Bi2In2Se3Te3 (R3m)

This crystal was modelled from Bi2Sb2Se3Te3 (R-3m; itself made from Bi2Te3 by substitution) by rearranging the Sb and Bi atoms into a pattern of space group R3m, then replacing Sb by In.

r2SCAN+rVV10: meta-GGA DFT (VASP), gave the structure
HSE06: hybrid DFT (VASP), at the r2SCAN+rVV10 geometry
rev-vdW-DF2: plane-wave DFT (VASP), relaxed for itself

Computing times, on virtual CPUs of a shared Intel Xeon server
Method | k-points | One run
r2SCAN+rVV10 (VASP) | 8×8×8 | 3.8 min on 16 CPUs
rev-vdW-DF2 (VASP) | 8×8×8 | 3.1 min on 8 CPUs
mBEEF (VASP) | 8×8×8 | 7.1 min on 4 CPUs
HSE06 (VASP) | 5×5×5 | 1.7 h on 16 CPUs
One run is the wall time to compute the 10-atom cell from scratch, at fixed geometry with those k-points, plus any analysis of its bands, orbitals and charges, which differs between methods.

Spin-orbit coupling is left out of the properties listed below, though the crystal holds Bi and Te.

Trigonal, R3m (No. 160, hexagonal axes), with a = 4.192 Å, c = 59.556 Å
Se 3a (0, 0, 0.3896), 3a (0, 0, 0.5023), 3a (0, 0, 0.6072)
In 3a (0, 0, 0.1981), 3a (0, 0, 0.7017)
Bi 3a (0, 0, 0.8031), 3a (0, 0, 0.2993)
Te 3a (0, 0, 0.0023), 3a (0, 0, 0.1062), 3a (0, 0, 0.8902)

In has 3 Se at 2.73 to 2.98 and 3 Te at 2.86 to 3.11 Å; Bi has 3 Se at 2.86 to 3.10 and 3 Te at 3.02 to 3.25 Å.

Property | Method and value
Band gap (eV) | r2SCAN+rVV10 gives 0.55, HSE06 gives 0.82, rev-vdW-DF2 gives 0.21
Formation energy (eV/atom) | r2SCAN+rVV10 gives −0.412, rev-vdW-DF2 gives −0.316
Volume per atom (Å³) | r2SCAN+rVV10 gives 30.21, rev-vdW-DF2 gives 30.09
Harmonic-mean electron mass (m_e) | r2SCAN+rVV10 gives 0.255
Harmonic-mean hole mass (m_e) | r2SCAN+rVV10 gives 0.60

In r2SCAN+rVV10 the gap is indirect; the valence edge is mainly Te p and Se p.